Relaxed structures: SrRuAlO6

One point defect at a time was put into SrRuAlO6: O vacancy; Sr interstitial. The perfect cell has 27 atoms. Its lattice was held, and the atoms relaxed.

SrRuAlO6 (P312), spin-polarized, relaxed in r2SCAN:
{"group": "P312", "cell": {"a": 5.021, "c": 5.351}, "sites": [["Al", "1d", "1/3", "2/3", 0.5], ["O", "6l", 0.3911, 0.001, 0.6987], ["Ru", "1f", "2/3", "1/3", 0.5], ["Sr", "1a", 0, 0, 0]]}

A neutral O vacancy in SrRuAlO6 (P312), 27-atom cell, spin-polarized, relaxed in r2SCAN:
26
Lattice="2.5106 4.3485 -5.3514 2.5106 -4.3485 -5.3514 -5.0212 0 -5.3514" pbc="T T T"
O -1.041 -1.741 -12.303
O 1.875 -0.009 -12.289
Sr -2.477 -4.269 -10.743
Sr 0.014 -0.243 -10.709
O -1.948 0.083 -9.25
O -1.401 -2.563 -9.175
O 0.831 1.635 -9.154
O 3.131 -0.038 -9.125
O -1.579 2.724 -9.056
O 0.959 -1.593 -9.001
Al -2.274 -1.284 -8.164
Ru 2.299 1.398 -8.187
Al 2.512 -1.446 -8.056
Ru -2.55 1.494 -8.069
Ru 0.022 -2.932 -7.989
Al -0.051 2.921 -7.936
O -3.002 -0.016 -7.026
O -0.955 1.637 -6.974
O 1.576 2.721 -7.029
O 1.444 -2.519 -6.86
O -1.128 -1.792 -6.887
O 2.096 0.116 -6.929
Sr -0.012 -0.032 -5.393
O -1.906 -0.011 -3.675
O 0.895 1.618 -3.733
O 1.131 -1.87 -3.374

A neutral O vacancy in SrRuAlO6 (P312), 27-atom cell, spin-polarized, relaxed in PBEsol:
26
Lattice="2.5058 4.3402 -5.3346 2.5058 -4.3402 -5.3346 -5.0116 0 -5.3346" pbc="T T T"
O -1.021 -1.705 -12.268
O 1.86 -0.003 -12.245
Sr -2.477 -4.271 -10.701
Sr 0.024 -0.264 -10.665
O -1.909 0.087 -9.227
O -1.41 -2.59 -9.136
O 3.119 -0.03 -9.102
O 0.822 1.629 -9.138
O 0.957 -1.6 -8.977
O -1.596 2.752 -9.026
Ru 2.287 1.398 -8.162
Al -2.259 -1.279 -8.136
Ru 0.024 -2.928 -7.956
Al 2.511 -1.446 -8.022
Ru -2.549 1.481 -8.048
Al -0.065 2.915 -7.925
O -3.031 -0.014 -7.007
O -0.954 1.617 -6.957
O 1.568 2.714 -7.003
O -1.09 -1.754 -6.859
O 2.063 0.116 -6.909
O 1.463 -2.543 -6.836
Sr -0.027 -0.013 -5.38
O -1.871 -0.012 -3.656
O 0.901 1.609 -3.737
O 1.122 -1.862 -3.358

A neutral Sr interstitial in SrRuAlO6 (P312), 27-atom cell, spin-polarized, relaxed in r2SCAN:
{"group": "R32", "cell": {"a": 8.697, "c": 16.054}, "sites": [["Al", "3b", 0, 0, 0.5], ["Al", "6c", 0, 0, 0.1814], ["O", "18f", 0.0451, 0.1886, 0.4298], ["O", "18f", 0.0654, 0.2092, 0.758], ["O", "18f", 0.101, 0.2067, 0.112], ["Ru", "9e", 0, 0.3339, 0.5], ["Sr", "3a", 0, 0, 0], ["Sr", "9d", 0, 0.6128, 0]]}

A neutral Sr interstitial in SrRuAlO6 (P312), 27-atom cell, spin-polarized, relaxed in PBEsol:
{"group": "R32", "cell": {"a": 8.68, "c": 16.004}, "sites": [["Al", "3b", 0, 0, 0.5], ["Al", "6c", 0, 0, 0.1816], ["O", "18f", 0.0494, 0.1911, 0.4297], ["O", "18f", 0.0708, 0.2115, 0.7587], ["O", "18f", 0.0999, 0.2074, 0.1111], ["Ru", "9e", 0, 0.3334, 0.5], ["Sr", "3a", 0, 0, 0], ["Sr", "9d", 0, 0.6144, 0]]}
